Relaxed structures: InGaAl2N4

In strained InGaAl2N4, one Ga atom in 4 was replaced by Zn, Ge or Sn. All runs used one cell of 32 atoms, in which the atoms and the lattice normal to the strained plane relaxed.

InGaAl2N4 (P-42m), under +1% of biaxial strain in the (001) plane, relaxed in PBEsol:
{"group": "P-42m", "cell": {"a": 4.607, "c": 4.492}, "sites": [["Al", "2f", 0, 0.5, 0.5], ["Ga", "1a", 0, 0, 0], ["In", "1d", 0.5, 0.5, 0], ["N", "4n", 0.2362, 0.2362, 0.2752]]}

Zn substituting for Ga in InGaAl2N4 (P-42m), under +1% of biaxial strain in the (001) plane, 1 in 4, relaxed in PBEsol:
{"group": "I-42m", "cell": {"a": 9.215, "c": 9.032}, "sites": [["Al", "16j", 0.0002, 0.2501, 0.2514], ["Ga", "2b", 0, 0, 0.5], ["Ga", "4c", 0, 0.5, 0], ["In", "8i", 0.2475, 0.2475, 0.9998], ["N", "8i", 0.1189, 0.1189, 0.6359], ["N", "8i", 0.1207, 0.1207, 0.1443], ["N", "16j", 0.117, 0.3814, 0.8632], ["Zn", "2a", 0, 0, 0]]}

Ge substituting for Ga in InGaAl2N4 (P-42m), under +1% of biaxial strain in the (001) plane, 1 in 4, relaxed in PBEsol:
{"group": "I-42m", "cell": {"a": 9.215, "c": 9.03}, "sites": [["Al", "16j", 0.0018, 0.2509, 0.75], ["Ga", "2b", 0, 0, 0.5], ["Ga", "4c", 0, 0.5, 0], ["Ge", "2a", 0, 0, 0], ["In", "8i", 0.2486, 0.2486, 0.4992], ["N", "8i", 0.1149, 0.1149, 0.1325], ["N", "8i", 0.1179, 0.1179, 0.6388], ["N", "16j", 0.1177, 0.3808, 0.3616]]}

Sn substituting for Ga in InGaAl2N4 (P-42m), under +1% of biaxial strain in the (001) plane, 1 in 4, relaxed in PBEsol:
{"group": "I-42m", "cell": {"a": 9.215, "c": 9.159}, "sites": [["Al", "16j", 0.0007, 0.2533, 0.7469], ["Ga", "2b", 0, 0, 0.5], ["Ga", "4c", 0, 0.5, 0], ["In", "8i", 0.2471, 0.2471, 0.4984], ["N", "8i", 0.1175, 0.1175, 0.6384], ["N", "8i", 0.1252, 0.1252, 0.1453], ["N", "16j", 0.1166, 0.3818, 0.8635], ["Sn", "2a", 0, 0, 0]]}
